Hexagonal NbSnS4 from first principles

NbSnS4 was modelled from NbWTe4 (P-6m2; itself made from WS2 by substitution) by replacing Te by S, then replacing W by Sn.

Structure relaxed by rVV10 in our DFT code.

Computing times, on virtual CPUs of a shared Intel Xeon (Granite Rapids) server
Method | k-points | One run
rVV10 (our DFT code) | 12×12×3 | 72 s on 1 CPU
r2SCAN (GPAW) | 12×12×3 | not given
One run is the wall time to compute the 6-atom cell from scratch, at fixed geometry with those k-points, plus any analysis of its bands, orbitals and charges, which differs between methods.

A machine-learned potential finds that this structure, once disturbed, distorts and gains at least 128 meV per atom. The density of states is a broadened average over interpolated bands, and can be 20% or more from the value at the Fermi level itself. The formation energy's elemental references include the S8 molecule. The geometry comes from the rVV10 functional, which tends to make lattice constants too large, by up to about 3%.

Method | Formation energy (eV/atom) | Volume per atom (Å³) | Density of states at E_F (states/eV per atom) | Highest phonon at Γ (cm⁻¹)
rVV10 | −0.657 | 21.50 | 0.60 | 354

It has no band gap in rVV10, and the states at the Fermi level are mainly Nb d and S p. Local-orbital LDA in the program SIESTA disagrees on the volume per atom, giving 19.37 Å³.

At 0 K, rVV10 finds it unstable, with imaginary vibration at the zone centre (down to 59i cm⁻¹), though local-orbital LDA in the program SIESTA finds no imaginary vibration at the zone centre.

The crystal is hexagonal (P-6m2). Its primitive cell in POSCAR format:
NbSnS4
1.0
3.5136 0 0
-1.7568 3.0429 0
0 0 12.0644
Nb S Sn
1 4 1
Direct
0.3333 0.6667 0.5
0 0 0.3732
0.3333 0.6667 0.863
0 0 0.6268
0.3333 0.6667 0.137
0 0 0